Relaxed structures: Fe3Pt2Pd5

In Fe3Pt2Pd5, every Fe atom was replaced by Cr, Mn or Co. Each began in the structure of Fe3Pt2Pd5, and the atoms and the lattice relaxed within its symmetry.

Fe3Pt2Pd5 (P4/mmm), spin-polarized, relaxed in optPBE-vdW (VASP):
{"group": "P4/mmm", "cell": {"a": 2.748, "c": 19.41}, "sites": [["Fe", "1a", 0, 0, 0], ["Fe", "2g", 0, 0, 0.4036], ["Pd", "1d", 0.5, 0.5, 0.5], ["Pd", "2h", 0.5, 0.5, 0.0932], ["Pd", "2h", 0.5, 0.5, 0.3097], ["Pt", "2g", 0, 0, 0.2014]]}

Cr3Pt2Pd5 (P4/mmm), spin-polarized, relaxed in optPBE-vdW (VASP):
{"group": "P4/mmm", "cell": {"a": 2.711, "c": 19.598}, "sites": [["Cr", "1a", 0, 0, 0], ["Cr", "2g", 0, 0, 0.4027], ["Pd", "1d", 0.5, 0.5, 0.5], ["Pd", "2h", 0.5, 0.5, 0.0925], ["Pd", "2h", 0.5, 0.5, 0.3113], ["Pt", "2g", 0, 0, 0.2019]]}

Mn3Pt2Pd5 (P4/mmm), spin-polarized, relaxed in optPBE-vdW (VASP):
{"group": "P4/mmm", "cell": {"a": 2.858, "c": 18.77}, "sites": [["Mn", "1a", 0, 0, 0], ["Mn", "2g", 0, 0, 0.4028], ["Pd", "1d", 0.5, 0.5, 0.5], ["Pd", "2h", 0.5, 0.5, 0.0942], ["Pd", "2h", 0.5, 0.5, 0.3096], ["Pt", "2g", 0, 0, 0.2017]]}
